Relaxed structures: Si5CGe4

A uniaxial stress strained Si5CGe4 along [0001]. Positive strain is tensile. Indices refer to the conventional cell of the ordered crystal (R3m). The atoms and the rest of the lattice relaxed, so that the only stress is the imposed one.

Si5CGe4 (R3m), relaxed in HSE06:
{"group": "R3m", "cell": {"a": 3.773, "c": 46.427}, "sites": [["C", "3a", 0, 0, 0.4483], ["Ge", "3a", 0, 0, 0.0551], ["Ge", "3a", 0, 0, 0.2483], ["Ge", "3a", 0, 0, 0.6517], ["Ge", "3a", 0, 0, 0.8449], ["Si", "3a", 0, 0, 0.0037], ["Si", "3a", 0, 0, 0.1968], ["Si", "3a", 0, 0, 0.4074], ["Si", "3a", 0, 0, 0.6002], ["Si", "3a", 0, 0, 0.7936]]}

Si5CGe4 (R3m), -1% uniaxial strain along [0001], relaxed in HSE06:
{"group": "R3m", "cell": {"a": 3.78, "c": 45.963}, "sites": [["C", "3a", 0, 0, 0.4485], ["Ge", "3a", 0, 0, 0.0551], ["Ge", "3a", 0, 0, 0.2484], ["Ge", "3a", 0, 0, 0.6518], ["Ge", "3a", 0, 0, 0.8451], ["Si", "3a", 0, 0, 0.0035], ["Si", "3a", 0, 0, 0.1967], ["Si", "3a", 0, 0, 0.4073], ["Si", "3a", 0, 0, 0.6001], ["Si", "3a", 0, 0, 0.7935]]}

Si5CGe4 (R3m), -2% uniaxial strain along [0001], relaxed in HSE06:
{"group": "R3m", "cell": {"a": 3.787, "c": 45.499}, "sites": [["C", "3a", 0, 0, 0.4486], ["Ge", "3a", 0, 0, 0.0552], ["Ge", "3a", 0, 0, 0.2485], ["Ge", "3a", 0, 0, 0.6519], ["Ge", "3a", 0, 0, 0.8452], ["Si", "3a", 0, 0, 0.0034], ["Si", "3a", 0, 0, 0.1966], ["Si", "3a", 0, 0, 0.4072], ["Si", "3a", 0, 0, 0.6], ["Si", "3a", 0, 0, 0.7935]]}

Si5CGe4 (R3m), -3% uniaxial strain along [0001], relaxed in r2SCAN:
{"group": "R3m", "cell": {"a": 3.798, "c": 44.98}, "sites": [["C", "3a", 0, 0, 0.5512], ["Ge", "3a", 0, 0, 0.1545], ["Ge", "3a", 0, 0, 0.3481], ["Ge", "3a", 0, 0, 0.7514], ["Ge", "3a", 0, 0, 0.9448], ["Si", "3a", 0, 0, 0.2064], ["Si", "3a", 0, 0, 0.4002], ["Si", "3a", 0, 0, 0.593], ["Si", "3a", 0, 0, 0.8036], ["Si", "3a", 0, 0, 0.9968]]}

Si5CGe4 (R3m), -3% uniaxial strain along [0001], relaxed in PBEsol:
{"group": "R3m", "cell": {"a": 3.79, "c": 44.998}, "sites": [["C", "3a", 0, 0, 0.5509], ["Ge", "3a", 0, 0, 0.1549], ["Ge", "3a", 0, 0, 0.3481], ["Ge", "3a", 0, 0, 0.7516], ["Ge", "3a", 0, 0, 0.9446], ["Si", "3a", 0, 0, 0.2068], ["Si", "3a", 0, 0, 0.4002], ["Si", "3a", 0, 0, 0.5926], ["Si", "3a", 0, 0, 0.8037], ["Si", "3a", 0, 0, 0.9966]]}

Si5CGe4 (R3m), -3% uniaxial strain along [0001], relaxed in HSE06:
{"group": "R3m", "cell": {"a": 3.796, "c": 45.034}, "sites": [["C", "3a", 0, 0, 0.5513], ["Ge", "3a", 0, 0, 0.1546], ["Ge", "3a", 0, 0, 0.348], ["Ge", "3a", 0, 0, 0.7514], ["Ge", "3a", 0, 0, 0.9447], ["Si", "3a", 0, 0, 0.2065], ["Si", "3a", 0, 0, 0.4002], ["Si", "3a", 0, 0, 0.5929], ["Si", "3a", 0, 0, 0.8036], ["Si", "3a", 0, 0, 0.9968]]}

Si5CGe4 (R3m), -3% uniaxial strain along [0001], other dimensions held, relaxed in r2SCAN:
{"group": "R3m", "cell": {"a": 3.776, "c": 44.98}, "sites": [["C", "3a", 0, 0, 0.4488], ["Ge", "3a", 0, 0, 0.0551], ["Ge", "3a", 0, 0, 0.2486], ["Ge", "3a", 0, 0, 0.6519], ["Ge", "3a", 0, 0, 0.8454], ["Si", "3a", 0, 0, 0.0033], ["Si", "3a", 0, 0, 0.1965], ["Si", "3a", 0, 0, 0.4071], ["Si", "3a", 0, 0, 0.5999], ["Si", "3a", 0, 0, 0.7936]]}

Si5CGe4 (R3m), -3% uniaxial strain along [0001], other dimensions held, relaxed in PBEsol:
{"group": "R3m", "cell": {"a": 3.765, "c": 44.998}, "sites": [["C", "3a", 0, 0, 0.4492], ["Ge", "3a", 0, 0, 0.0553], ["Ge", "3a", 0, 0, 0.2483], ["Ge", "3a", 0, 0, 0.6518], ["Ge", "3a", 0, 0, 0.845], ["Si", "3a", 0, 0, 0.0035], ["Si", "3a", 0, 0, 0.1963], ["Si", "3a", 0, 0, 0.4076], ["Si", "3a", 0, 0, 0.5999], ["Si", "3a", 0, 0, 0.7931]]}

Si5CGe4 (R3m), -3% uniaxial strain along [0001], other dimensions held, relaxed in HSE06:
{"group": "R3m", "cell": {"a": 3.773, "c": 45.034}, "sites": [["C", "3a", 0, 0, 0.5512], ["Ge", "3a", 0, 0, 0.1547], ["Ge", "3a", 0, 0, 0.3481], ["Ge", "3a", 0, 0, 0.7515], ["Ge", "3a", 0, 0, 0.9448], ["Si", "3a", 0, 0, 0.2065], ["Si", "3a", 0, 0, 0.4001], ["Si", "3a", 0, 0, 0.5929], ["Si", "3a", 0, 0, 0.8035], ["Si", "3a", 0, 0, 0.9967]]}
